Relaxed structures: Hf3ZrCN3

In Hf3ZrCN3, every Zr atom was replaced by Ti or V. Each began in the structure of Hf3ZrCN3, and the atoms and the lattice relaxed within its symmetry.

Hf3VCN3 (I4mm), held on the lattice of Hf3ZrCN3, relaxed in PBE (GPAW):
{"group": "I4mm", "cell": {"a": 4.582, "c": 9.193}, "sites": [["C", "2a", 0, 0, 0.749], ["Hf", "2a", 0, 0, 0.9915], ["Hf", "4b", 0, 0.5, 0.2471], ["N", "2a", 0, 0, 0.2439], ["N", "4b", 0, 0.5, 0], ["V", "2a", 0, 0, 0.5215]]}
